Crystal record: SnGe3S5Se3 (Cm)

This crystal was built from Sn4S5Se3 (Cm; itself made from SnS2 by substitution) by replacing 75% of the Sn by Ge in an ordered pattern.

We optimised the atoms and lattice with plane-wave PBEsol in VASP, keeping the symmetry. For comparison we relaxed it with the machine-learned potential SevenNet-l3i5.

Computing times, on virtual CPUs of a shared server
Method | k-points | One run
PBEsol (VASP) | 5×5×5 | 2.6 min on 4 CPUs
SevenNet-l3i5 | n/a | 1.2 s on 1 CPU
One run is the wall time to compute the 12-atom cell from scratch, at fixed geometry with those k-points, plus any analysis of its bands, orbitals and charges, which differs between methods.

The density of states is a broadened average over interpolated bands, and can be 20% or more from the value at the Fermi level itself. The orbitals' densities at the program's own Fermi level add up to more than the PBEsol density of states. Two such values in three are over 10% too low, and some by half. The formation energy's elemental references include the S8 molecule.

The crystal is monoclinic (Cm). Its primitive cell in extended XYZ format, in Å:
12
Lattice="-7.1987 0.1215 0.0756 -3.5731 6.2505 0.0756 3.5978 -2.1282 -5.7922" pbc="T T T"
S -3.485 4.08 -3.569
S -5.254 1.09 -3.569
S -7.28 2.283 -0.618
S -5.507 5.281 -0.618
S -7.275 4.303 -3.439
Se -3.5 2.07 -0.581
Se -1.745 1.032 -3.591
Se -9.027 5.34 -0.59
Ge -3.6 0.039 -2.125
Ge -1.768 3.136 -2.125
Ge -3.581 2.118 -4.989
Sn -5.392 3.189 -2.09

Property | PBEsol | SevenNet-l3i5
Formation energy (eV/atom) | −0.243 | −0.200
Volume per atom (Å³) | 21.32 | 22.77
Bulk modulus (GPa) | n/a | 37
Density of states within 0.4 eV of E_F (states/eV per atom) | 0.18 | n/a

It has no band gap in PBEsol, and the states at the Fermi level are mainly S p and Se p.

At 0 K, SevenNet-l3i5 finds no imaginary vibration at the zone centre. Its PBEsol energy of mixing from Sn4S5Se3 and Ge4S5Se3 in the Cm structure is +9 meV/atom.